TiRhAl2 (P-6m2)

TiRhAl2 was modelled from TiAgAl2 (P-6m2; itself made from Ag by substitution) by replacing Ag by Rh.

Structure relaxed by PBEsol in a DFT program. Relaxed separately: the machine-learned potential PET-MAD-S 1.6.

Computing times, on virtual CPUs of a shared Intel Xeon (Granite Rapids) server
Method | k-points | One run
PBEsol | 15×15×4 | 27 s on 1 CPU
r2SCAN | 15×15×4 | 20 s on 1 CPU
PET-MAD-S 1.6 | n/a | under 1 s on 1 CPU
One run is the wall time to compute the 4-atom cell from scratch, at fixed geometry with those k-points, plus any analysis of its bands, orbitals and charges, which differs between methods.

The plasma energy is the unscreened one, from the bands' slopes on the Fermi surface, which was sampled on a fine grid of its own, and not on the k-mesh. It is not the plasmon's energy, which is shifted by transitions between bands. Among metals that have been measured, Drude fits to optical data mostly come within 10% of such values for simple and noble metals. They are up to about 40% lower for transition metals and their compounds, and lower still for strongly correlated ones. The mean over directions is a root mean square. The product ρλ of resistivity and mean free path follows from the Fermi surface alone, which was sampled on a fine grid of its own, and not on the k-mesh. It assumes one mean free path λ for all electrons, and gives neither ρ nor λ by itself. The smaller it is, the less resistivity a thin film's or wire's surfaces add. As a guide to real films it is rough: among metals that have been measured, fits to resistivity against thickness match it for some, and are larger for most, at times tenfold. The mean over directions is a harmonic one, and can be far from the value in any one direction: here the values in the basal plane and along c differ by a factor of up to 1.7.

Property | PBEsol | PET-MAD-S 1.6
Formation energy (eV/atom) | −0.518 | −0.539
Volume per atom (Å³) | 15.05 | 15.29
Drude plasma energy (mean over directions), in eV | 4.63 | n/a
Resistivity times mean free path, ρλ (mean over directions), in 10⁻¹⁶ Ω m² | 9.3 | n/a

It has no band gap in PBEsol, and the states at the Fermi level are mainly Ti d and Rh d.

At 0 K, PBEsol finds an imaginary vibration in a supercell of 128 atoms, which may only come from too few k-points, though r2SCAN in a DFT program finds no imaginary vibration at the zone centre.

data_TiRhAl2
_symmetry_space_group_name_H-M 'P-6m2'
_symmetry_Int_Tables_number 187
_cell_length_a 2.885
_cell_length_b 2.885
_cell_length_c 8.355
_cell_angle_alpha 90
_cell_angle_beta 90
_cell_angle_gamma 120
loop_
_atom_site_label
_atom_site_fract_x
_atom_site_fract_y
_atom_site_fract_z
Al1 0.3333 0.6667 0.271
Ti1 0.6667 0.3333 0
Rh1 0.6667 0.3333 0.5